Relaxed structures: HfSiO4

Biaxial strain was applied to HfSiO4 in the (0001) plane. Positive strain is tensile. Indices refer to the conventional cell of the ordered crystal (P-6m2). The atoms and the rest of the lattice relaxed, so that the only stress is the imposed one.

HfSiO4 (P-6m2), relaxed in PBEsol (VASP):
{"group": "P-6m2", "cell": {"a": 5.811, "c": 9.415}, "sites": [["Hf", "2h", "1/3", "2/3", 0.295], ["O", "1a", 0, 0, 0], ["O", "1d", "1/3", "2/3", 0.5], ["O", "6n", 0.1524, 0.3048, 0.229], ["Si", "2g", 0, 0, 0.1716]]}

HfSiO4 (P-6m2), relaxed in r2SCAN+rVV10 (VASP):
{"group": "P-6m2", "cell": {"a": 5.795, "c": 9.386}, "sites": [["Hf", "2h", "1/3", "2/3", 0.2945], ["O", "1a", 0, 0, 0], ["O", "1d", "1/3", "2/3", 0.5], ["O", "6n", 0.152, 0.3039, 0.2282], ["Si", "2g", 0, 0, 0.1711]]}

HfSiO4 (P-6m2), -1.5% biaxial strain in the (0001) plane, relaxed in PBEsol (VASP):
{"group": "P-6m2", "cell": {"a": 5.724, "c": 9.586}, "sites": [["Hf", "2h", "1/3", "2/3", 0.298], ["O", "1a", 0, 0, 0], ["O", "1d", "1/3", "2/3", 0.5], ["O", "6n", 0.1532, 0.3064, 0.2266], ["Si", "2g", 0, 0, 0.1684]]}

HfSiO4 (P-6m2), -1.5% biaxial strain in the (0001) plane, relaxed in r2SCAN+rVV10 (VASP):
{"group": "P-6m2", "cell": {"a": 5.708, "c": 9.558}, "sites": [["Hf", "2h", "1/3", "2/3", 0.2975], ["O", "1a", 0, 0, 0], ["O", "1d", "1/3", "2/3", 0.5], ["O", "6n", 0.1528, 0.3056, 0.2258], ["Si", "2g", 0, 0, 0.1679]]}

HfSiO4 (P-6m2), -3% biaxial strain in the (0001) plane, relaxed in PBEsol (VASP):
{"group": "P-6m2", "cell": {"a": 5.636, "c": 9.756}, "sites": [["Hf", "2h", "1/3", "2/3", 0.3008], ["O", "1a", 0, 0, 0], ["O", "1d", "1/3", "2/3", 0.5], ["O", "6n", 0.1542, 0.3083, 0.2243], ["Si", "2g", 0, 0, 0.1653]]}

HfSiO4 (P-6m2), -3% biaxial strain in the (0001) plane, relaxed in r2SCAN+rVV10 (VASP):
{"group": "P-6m2", "cell": {"a": 5.621, "c": 9.727}, "sites": [["Hf", "2h", "1/3", "2/3", 0.3002], ["O", "1a", 0, 0, 0], ["O", "1d", "1/3", "2/3", 0.5], ["O", "6n", 0.1538, 0.3076, 0.2235], ["Si", "2g", 0, 0, 0.1648]]}

HfSiO4 (P-6m2), -4.5% biaxial strain in the (0001) plane, relaxed in PBEsol (VASP):
{"group": "P-6m2", "cell": {"a": 5.549, "c": 9.921}, "sites": [["Hf", "2h", "1/3", "2/3", 0.3034], ["O", "1a", 0, 0, 0], ["O", "1d", "1/3", "2/3", 0.5], ["O", "6n", 0.1552, 0.3104, 0.2222], ["Si", "2g", 0, 0, 0.1623]]}

HfSiO4 (P-6m2), -4.5% biaxial strain in the (0001) plane, relaxed in r2SCAN+rVV10 (VASP):
{"group": "P-6m2", "cell": {"a": 5.534, "c": 9.892}, "sites": [["Hf", "2h", "1/3", "2/3", 0.3028], ["O", "1a", 0, 0, 0], ["O", "1d", "1/3", "2/3", 0.5], ["O", "6n", 0.1548, 0.3097, 0.2213], ["Si", "2g", 0, 0, 0.1619]]}

HfSiO4 (P-6m2), -4.5% biaxial strain in the (0001) plane, other dimensions held, relaxed in PBEsol (VASP):
{"group": "P-6m2", "cell": {"a": 5.549, "c": 9.415}, "sites": [["Hf", "2h", "1/3", "2/3", 0.2998], ["O", "1a", 0, 0, 0], ["O", "1d", "1/3", "2/3", 0.5], ["O", "6n", 0.1539, 0.3079, 0.2252], ["Si", "2g", 0, 0, 0.167]]}

HfSiO4 (P-6m2), -4.5% biaxial strain in the (0001) plane, other dimensions held, relaxed in r2SCAN+rVV10 (VASP):
{"group": "P-6m2", "cell": {"a": 5.534, "c": 9.386}, "sites": [["Hf", "2h", "1/3", "2/3", 0.2993], ["O", "1a", 0, 0, 0], ["O", "1d", "1/3", "2/3", 0.5], ["O", "6n", 0.1535, 0.3071, 0.2245], ["Si", "2g", 0, 0, 0.1665]]}
